Relaxed structures: NiTiO3

In NiTiO3, one Ti atom in 8 was replaced by Mg, Pt or Au. All runs used one cell of 40 atoms, in which the atoms and the lattice relaxed.

Mg substituting for Ti in NiTiO3 (R-3), 1 in 8, spin-polarized, relaxed in r2SCAN (VASP):
{"group": "R3", "cell": {"a": 10.041, "c": 13.624}, "sites": [["Mg", "3a", 0, 0, 0.6386], ["Ni", "3a", 0, 0, 0.1499], ["Ni", "3a", 0, 0, 0.8447], ["Ni", "9b", 0.0003, 0.4999, 0.1536], ["Ni", "9b", 0.0004, 0.5025, 0.8507], ["O", "9b", 0.0068, 0.6592, 0.7473], ["O", "9b", 0.0107, 0.1837, 0.0799], ["O", "9b", 0.0149, 0.3381, 0.5857], ["O", "9b", 0.0243, 0.8311, 0.5814], ["O", "9b", 0.1575, 0.1492, 0.2538], ["O", "9b", 0.1598, 0.0034, 0.7492], ["O", "9b", 0.1631, 0.6751, 0.584], ["O", "9b", 0.1718, 0.4907, 0.0831], ["Ti", "3a", 0, 0, 0.3575], ["Ti", "9b", 0.004, 0.5033, 0.6442], ["Ti", "9b", 0.0079, 0.5017, 0.3569]]}

Mg substituting for Ti in NiTiO3 (R-3), 1 in 8, spin-polarized, relaxed in PBEsol (VASP):
{"group": "R3", "cell": {"a": 9.996, "c": 13.478}, "sites": [["Mg", "3a", 0, 0, 0.6371], ["Ni", "3a", 0, 0, 0.1514], ["Ni", "3a", 0, 0, 0.8437], ["Ni", "9b", 0.0007, 0.5024, 0.8493], ["Ni", "9b", 0.1666, 0.3338, 0.4877], ["O", "9b", 0.0054, 0.6583, 0.748], ["O", "9b", 0.011, 0.1824, 0.0808], ["O", "9b", 0.0134, 0.3361, 0.5851], ["O", "9b", 0.0223, 0.828, 0.5808], ["O", "9b", 0.157, 0.1504, 0.253], ["O", "9b", 0.1594, 0.0032, 0.7501], ["O", "9b", 0.1647, 0.6753, 0.5834], ["O", "9b", 0.1707, 0.4902, 0.0839], ["Ti", "3a", 0, 0, 0.3573], ["Ti", "9b", 0.0039, 0.5031, 0.6444], ["Ti", "9b", 0.0077, 0.5021, 0.357]]}

Pt substituting for Ti in NiTiO3 (R-3), 1 in 8, spin-polarized, relaxed in r2SCAN (VASP):
{"group": "R3", "cell": {"a": 10.071, "c": 13.774}, "sites": [["Ni", "3a", 0, 0, 0.1495], ["Ni", "3a", 0, 0, 0.8551], ["Ni", "9b", 0.001, 0.4997, 0.8493], ["Ni", "9b", 0.004, 0.5037, 0.1503], ["O", "9b", 0.0036, 0.159, 0.7494], ["O", "9b", 0.0073, 0.1819, 0.0789], ["O", "9b", 0.0076, 0.6559, 0.7475], ["O", "9b", 0.0134, 0.8307, 0.5847], ["O", "9b", 0.017, 0.3394, 0.5852], ["O", "9b", 0.1569, 0.1488, 0.2524], ["O", "9b", 0.1588, 0.6754, 0.5865], ["O", "9b", 0.1735, 0.49, 0.0797], ["Pt", "3a", 0, 0, 0.6547], ["Ti", "3a", 0, 0, 0.3556], ["Ti", "9b", 0.1634, 0.8296, 0.6873], ["Ti", "9b", 0.1647, 0.3347, 0.9772]]}

Pt substituting for Ti in NiTiO3 (R-3), 1 in 8, spin-polarized, relaxed in PBEsol (VASP):
{"group": "R3", "cell": {"a": 10.014, "c": 13.632}, "sites": [["Ni", "3a", 0, 0, 0.151], ["Ni", "3a", 0, 0, 0.8549], ["Ni", "9b", 0.0008, 0.4995, 0.8476], ["Ni", "9b", 0.0039, 0.504, 0.1518], ["O", "9b", 0.0022, 0.1583, 0.7507], ["O", "9b", 0.006, 0.6552, 0.748], ["O", "9b", 0.0071, 0.1802, 0.0794], ["O", "9b", 0.0113, 0.8289, 0.5838], ["O", "9b", 0.0157, 0.3373, 0.5847], ["O", "9b", 0.1566, 0.1502, 0.2514], ["O", "9b", 0.1598, 0.676, 0.5856], ["O", "9b", 0.1718, 0.4898, 0.0804], ["Pt", "3a", 0, 0, 0.6542], ["Ti", "3a", 0, 0, 0.3552], ["Ti", "9b", 0.0001, 0.503, 0.3541], ["Ti", "9b", 0.1648, 0.3346, 0.9774]]}

Au substituting for Ti in NiTiO3 (R-3), 1 in 8, spin-polarized, relaxed in r2SCAN (VASP):
{"group": "R3", "cell": {"a": 10.098, "c": 13.783}, "sites": [["Au", "3a", 0, 0, 0.6497], ["Ni", "3a", 0, 0, 0.1499], ["Ni", "3a", 0, 0, 0.8528], ["Ni", "9b", 0.0025, 0.5016, 0.849], ["Ni", "9b", 0.0025, 0.5024, 0.1504], ["O", "9b", 0.0059, 0.1641, 0.7524], ["O", "9b", 0.0078, 0.6564, 0.7468], ["O", "9b", 0.0086, 0.1817, 0.0794], ["O", "9b", 0.0156, 0.8246, 0.5818], ["O", "9b", 0.0159, 0.3384, 0.5864], ["O", "9b", 0.1568, 0.1481, 0.2523], ["O", "9b", 0.1602, 0.6748, 0.5865], ["O", "9b", 0.174, 0.4901, 0.0802], ["Ti", "3a", 0, 0, 0.3563], ["Ti", "9b", 0.1656, 0.3343, 0.9769], ["Ti", "9b", 0.166, 0.8306, 0.6882]]}

Au substituting for Ti in NiTiO3 (R-3), 1 in 8, spin-polarized, relaxed in PBEsol (VASP):
{"group": "R3", "cell": {"a": 10.036, "c": 13.658}, "sites": [["Au", "3a", 0, 0, 0.6492], ["Ni", "3a", 0, 0, 0.151], ["Ni", "3a", 0, 0, 0.8517], ["Ni", "9b", 0.0022, 0.5023, 0.1526], ["Ni", "9b", 0.0027, 0.5022, 0.8473], ["O", "9b", 0.0031, 0.1639, 0.7546], ["O", "9b", 0.0061, 0.6562, 0.747], ["O", "9b", 0.0083, 0.18, 0.0796], ["O", "9b", 0.014, 0.8224, 0.5801], ["O", "9b", 0.0142, 0.3356, 0.5861], ["O", "9b", 0.1567, 0.149, 0.2513], ["O", "9b", 0.1616, 0.6755, 0.5855], ["O", "9b", 0.1723, 0.4898, 0.0809], ["Ti", "3a", 0, 0, 0.3561], ["Ti", "9b", 0.0001, 0.5004, 0.3551], ["Ti", "9b", 0.1661, 0.3338, 0.9772]]}
